Relaxed structures: RbIn4I5

Films of RbIn4I5 were cut with (100) or (110) faces. Each has the bulk's composition, and bare surfaces. Indices refer to the conventional cell of the ordered crystal (I4/m). On the cubic axes of the simpler crystal in which Rb and In aren't told apart, (100) is of the type {310} and (110) is of the type {210}. The in-plane lattice was held at the bulk's, and all atoms relaxed.

RbIn4I5 (I4/m), relaxed in PBEsol (our DFT code):
{"group": "I4/m", "cell": {"a": 10.921, "c": 6.909}, "sites": [["I", "2b", 0, 0, 0.5], ["I", "8h", 0.1004, 0.6881, 0], ["In", "8h", 0.105, 0.7009, 0.5], ["Rb", "2a", 0, 0, 0]]}

RbIn4I5 (I4/m), relaxed in r2SCAN+SOC (our DFT code):
{"group": "I4/m", "cell": {"a": 11.172, "c": 7.071}, "sites": [["I", "2b", 0, 0, 0.5], ["I", "8h", 0.0999, 0.6894, 0], ["In", "8h", 0.1026, 0.6998, 0.5], ["Rb", "2a", 0, 0, 0]]}

RbIn4I5 (I4/m), relaxed in LDA (CP2K):
{"group": "I4/m", "cell": {"a": 10.756, "c": 6.807}, "sites": [["I", "2b", 0, 0, 0.5], ["I", "8h", 0.1002, 0.6892, 0], ["In", "8h", 0.1054, 0.7014, 0.5], ["Rb", "2a", 0, 0, 0]]}

The (100) surface of RbIn4I5 (I4/m), 10.9 Å film, relaxed in HSE06 (our DFT code):
20
Lattice="7.124 0 0 0 11.2597 0 0 0 22.8504" pbc="T T F"
In 3.562 1.005 6.489
I 0 1.038 6.652
I 3.562 9.226 7.5
In 0 9.155 7.571
Rb 3.562 5.72 8.542
I 0 5.544 8.682
I 3.562 2.18 9.509
In 0 2.286 9.681
I 0 10.042 10.776
In 3.562 10.176 10.935
In 0 6.713 11.916
I 3.562 6.848 12.074
In 3.562 3.344 13.169
I 0 3.45 13.341
I 3.562 0.086 14.169
Rb 0 11.169 14.308
In 3.562 7.735 15.279
I 0 7.663 15.351
I 3.562 4.591 16.199
In 0 4.624 16.361

The (100) surface of RbIn4I5 (I4/m), 10.9 Å film, relaxed in PBEsol (our DFT code):
20
Lattice="6.9085 0 0 0 10.9208 0 0 0 22.8504" pbc="T T F"
In 3.454 1.015 6.671
I 0 1.049 6.765
I 3.454 8.939 7.611
In 0 8.867 7.729
Rb 3.454 5.484 8.499
I 0 5.422 8.757
I 3.454 2.097 9.681
In 0 2.223 9.784
I 0 9.811 10.853
In 3.454 9.818 10.957
In 0 6.563 11.894
I 3.454 6.57 11.998
In 3.454 3.238 13.066
I 0 3.364 13.17
I 3.454 0.038 14.093
Rb 0 10.897 14.352
In 3.454 7.514 15.121
I 0 7.443 15.24
I 3.454 4.412 16.086
In 0 4.445 16.179

The (100) surface of RbIn4I5 (I4/m), 10.9 Å film, relaxed in r2SCAN (our DFT code):
20
Lattice="7.0729 0 0 0 11.1747 0 0 0 22.8504" pbc="T T F"
In 3.536 1.037 6.485
I 0 1.041 6.751
I 3.536 9.21 7.54
In 0 9.096 7.599
Rb 3.536 5.705 8.527
I 0 5.435 8.701
I 3.536 2.176 9.472
In 0 2.263 9.758
I 0 9.92 10.786
In 3.536 10.129 10.943
In 0 6.633 11.907
I 3.536 6.842 12.064
In 3.536 3.325 13.093
I 0 3.412 13.379
I 3.536 0.152 14.149
Rb 0 11.057 14.323
I 0 7.553 15.31
In 3.536 7.667 15.251
I 3.536 4.546 16.1
In 0 4.55 16.365

The (100) surface of RbIn4I5 (I4/m), 10.9 Å film, relaxed in r2SCAN+SOC (our DFT code):
20
Lattice="7.0715 0 0 0 11.1726 0 0 0 22.8504" pbc="T T F"
In 3.536 1.045 6.489
I 0 1.049 6.75
I 3.536 9.211 7.527
In 0 9.103 7.596
Rb 3.536 5.709 8.527
I 0 5.438 8.715
I 3.536 2.179 9.478
In 0 2.264 9.762
I 0 9.918 10.785
In 3.536 10.124 10.94
In 0 6.635 11.91
I 3.536 6.841 12.066
In 3.536 3.322 13.088
I 0 3.407 13.372
I 3.536 0.149 14.136
Rb 0 11.05 14.323
I 0 7.548 15.324
In 3.536 7.656 15.255
I 3.536 4.537 16.101
In 0 4.542 16.361

The (100) surface of RbIn4I5 (I4/m), 10.9 Å film, relaxed in LDA (CP2K):
20
Lattice="6.8055 0 0 0 10.756 0 0 0 22.8504" pbc="T T F"
In 3.403 1.019 6.738
I 0 1.051 6.823
I 3.403 8.798 7.683
In 0 8.731 7.799
Rb 3.403 5.382 8.498
I 0 5.353 8.778
I 3.403 2.08 9.726
In 0 2.196 9.82
I 0 9.685 10.902
In 3.403 9.663 10.972
I 3.403 6.449 11.949
In 0 6.471 11.879
In 3.403 3.182 13.03
I 0 3.298 13.125
I 3.403 0.025 14.073
Rb 0 10.752 14.353
In 3.403 7.403 15.052
I 0 7.336 15.167
I 3.403 4.327 16.028
In 0 4.359 16.112

The (110) surface of RbIn4I5 (I4/m), 7.7 Å film, relaxed in HSE06 (our DFT code):
10
Lattice="7.124 0 0 -3.562 7.9618 0 0 0 19.369" pbc="T T F"
I 3.562 1.758 6.593
In 0 1.608 6.765
In 3.562 4.668 7.906
I 0 4.409 8.362
I 0 0 9.684
Rb 3.562 0 9.684
I 3.562 3.553 11.007
In 0 3.294 11.463
In 3.562 6.353 12.604
I 0 6.204 12.776

The (110) surface of RbIn4I5 (I4/m), 7.7 Å film, relaxed in PBEsol (our DFT code):
10
Lattice="6.9085 0 0 -3.4543 7.7222 0 0 0 19.369" pbc="T T F"
I 3.454 1.699 6.633
In 0 1.52 6.811
In 3.454 4.574 7.942
I 0 4.272 8.403
I 0 0 9.684
Rb 3.454 0 9.684
I 3.454 3.45 10.966
In 0 3.148 11.427
In 3.454 6.202 12.558
I 0 6.023 12.736

The (110) surface of RbIn4I5 (I4/m), 7.7 Å film, relaxed in r2SCAN (our DFT code):
10
Lattice="7.0729 0 0 -3.5364 7.9017 0 0 0 19.369" pbc="T T F"
I 3.536 1.746 6.621
In 0 1.575 6.787
In 3.536 4.659 7.867
I 0 4.342 8.418
I 0 0 9.684
Rb 3.536 0 9.684
I 3.536 3.56 10.951
In 0 3.243 11.502
In 3.536 6.327 12.582
I 0 6.156 12.748

The (110) surface of RbIn4I5 (I4/m), 7.7 Å film, relaxed in r2SCAN+SOC (our DFT code):
10
Lattice="7.0715 0 0 -3.5358 7.9002 0 0 0 19.369" pbc="T T F"
I 3.536 1.747 6.618
In 0 1.575 6.789
In 3.536 4.656 7.866
I 0 4.342 8.418
I 0 0 9.684
Rb 3.536 0 9.684
I 3.536 3.558 10.951
In 0 3.245 11.503
In 3.536 6.325 12.58
I 0 6.154 12.751

The (110) surface of RbIn4I5 (I4/m), 7.7 Å film, relaxed in LDA (CP2K):
10
Lattice="6.8055 0 0 -3.4027 7.6056 0 0 0 19.369" pbc="T T F"
I 3.403 1.666 6.676
In 0 1.491 6.836
In 3.403 4.531 7.963
I 0 4.227 8.422
I 0 0 9.684
Rb 3.403 0 9.684
I 3.403 3.379 10.947
In 0 3.075 11.406
In 3.403 6.115 12.533
I 0 5.94 12.693
